Crystal record: Pb2GeF8 (C2/m)

Pb2GeF8 was modelled from Sr2SiF8 (C2/m) by replacing Si by Ge, then replacing Sr by Pb.

How was it computed?
We optimised the atoms and lattice with plane-wave r2SCAN in VASP, keeping the symmetry. We then ran G0W0@PBEsol (VASP) on the result. For comparison we relaxed it with PBEsol (GPAW).

Computing times, on virtual CPUs of a shared AMD EPYC server
Method | k-points | One run
r2SCAN (VASP) | 5×5×6 | not given
r2SCAN (GPAW) | 5×5×6 | 6.9 min on 8 CPUs
PBEsol (GPAW) | 5×5×6 | 3.4 min on 4 CPUs
GLLB-SC (GPAW) | 5×5×6 | 3 min on 2 CPUs
HSE06 (VASP) | 3×3×3 | not given
G0W0@PBEsol (VASP) | 3×3×3 | not given
evGW0@r2SCAN (VASP) | 2×2×3 | not given
G0W0+BSE (VASP) | 3×3×4 | not given
One run is the wall time to compute the 11-atom cell from scratch, at fixed geometry with those k-points, plus any analysis of its bands, orbitals and charges, which differs between methods. The time of a method with +BSE in its name includes its semilocal bands and screening, but not the run whose gap it borrows.

The G0W0@PBEsol k-mesh misses a band edge, which was reached by a step of 0.18 eV along the r2SCAN bands. Spin-orbit coupling is left out of the properties listed below, though the crystal holds Pb.

Where are the atoms?
data_Pb2GeF8
_symmetry_space_group_name_H-M 'C2/m'
_symmetry_Int_Tables_number 12
_cell_length_a 10.187
_cell_length_b 7.464
_cell_length_c 4.743
_cell_angle_alpha 90
_cell_angle_beta 108.63
_cell_angle_gamma 90
loop_
_atom_site_label
_atom_site_fract_x
_atom_site_fract_y
_atom_site_fract_z
F1 0.1117 0 0.7792
F2 0.4156 0 0.191
F3 0.11 0.172 0.2367
Ge1 0 0 0
Pb1 0.3402 0 0.655

What is known of its stability?
At 0 K, the machine-learned potential PET-MAD-S 1.6 finds almost no stiffness against one strain.

What does the calculation predict?
Property | r2SCAN | G0W0@PBEsol | PBEsol
Band gap (eV) | 5.05 | 7.34 | 4.27
Formation energy (eV/atom) | −2.657 | n/a | −2.420
Volume per atom (Å³) | 15.53 | n/a | 15.51
Harmonic-mean electron mass (m_e) | 0.811 | n/a | 0.826

In r2SCAN the gap is indirect; the valence edge is mainly F p and Pb s; the conduction edge is mainly Pb p, Ge s and F p. The self-consistent evGW0@r2SCAN in the program VASP gives a band gap of 7.81 eV. Excitons were added by the Bethe-Salpeter equation (G0W0+BSE, in VASP), on PBEsol bands moved rigidly to the gap of G0W0@PBEsol. The equation's k-mesh and limited bands can put its refractive index 5% off, or 10% near the absorption edge. Too narrow a borrowed gap puts the excitons too low by as much, and an index too high. In G0W0+BSE, the mean refractive index at 589 nm is 1.72.